Relaxed structures: GeSi4

One point defect at a time was put into GeSi4: Si vacancy (site 2 of 4); Si-on-Ge antisite. The perfect cell has 30 atoms. Its lattice was held, and the atoms relaxed.

A neutral Si vacancy (site 2 of 4) in GeSi4 (R-3m), 30-atom cell, relaxed in PBE (GPAW):
29
Lattice="3.3871 0.0002 5.8664 -3.3869 0.0001 5.8665 -1.1287 -15.9517 -1.955" pbc="T T T"
Si -0.218 -8.704 -0.006
Ge 0 -1.25 0.001
Ge -1.054 -14.661 1.929
Si -1.23 -7.652 1.912
Si -1.168 -5.256 1.93
Si 1.097 -4.477 1.954
Si -2.186 -13.821 3.913
Si -2.195 -11.47 3.938
Si 0.073 -10.722 3.886
Si -0.114 -8.374 3.89
Si 2.154 -7.658 3.943
Si 2.216 -5.265 3.927
Si -2.299 -4.482 3.904
Si -2.253 -2.088 3.905
Ge 0.005 -1.23 3.9
Ge -1.008 -14.616 5.862
Si 1.278 -13.67 5.86
Si 1.38 -11.23 5.857
Si -1.322 -7.755 5.86
Si -1.221 -5.325 5.862
Si 1.055 -4.49 5.861
Si 1.115 -2.093 5.861
Si -2.182 -13.817 7.812
Si -2.192 -11.467 7.78
Si 0.072 -10.716 7.833
Si -0.112 -8.369 7.83
Si -2.235 -2.078 7.82
Ge 0.033 -1.2 7.819
Ge -1.057 -14.673 9.794

A neutral Si-on-Ge antisite in GeSi4 (R-3m), 30-atom cell, relaxed in PBE (GPAW):
30
Lattice="3.3871 0.0002 5.8664 -3.3869 0.0001 5.8665 -1.1287 -15.9517 -1.955" pbc="T T T"
Si 0.001 -10.737 0.002
Si 0.001 -8.36 0.001
Si 0 -1.247 0
Si 1.11 -2.058 1.922
Ge -1.129 -14.708 1.956
Si 1.133 -13.888 1.962
Si 1.131 -11.518 1.959
Si -1.13 -7.584 1.958
Si -1.13 -5.208 1.958
Si 1.127 -4.43 1.951
Ge 2.258 -14.753 3.911
Si -2.265 -13.888 3.912
Si -2.262 -11.518 3.912
Si -0.002 -10.74 3.911
Si -0.001 -8.365 3.911
Si 2.257 -7.587 3.909
Si 2.257 -5.21 3.909
Si -2.261 -4.43 3.916
Si -2.277 -2.058 3.944
Ge 0 -1.243 3.911
Ge -1.128 -14.708 5.867
Si 1.133 -13.887 5.861
Si 1.132 -11.518 5.863
Si -1.127 -7.583 5.867
Si -1.126 -5.208 5.867
Si 1.135 -4.43 5.866
Si 1.168 -2.058 5.866
Si 0.001 -10.74 7.82
Si 0.001 -8.365 7.821
Ge 0 -1.243 7.822
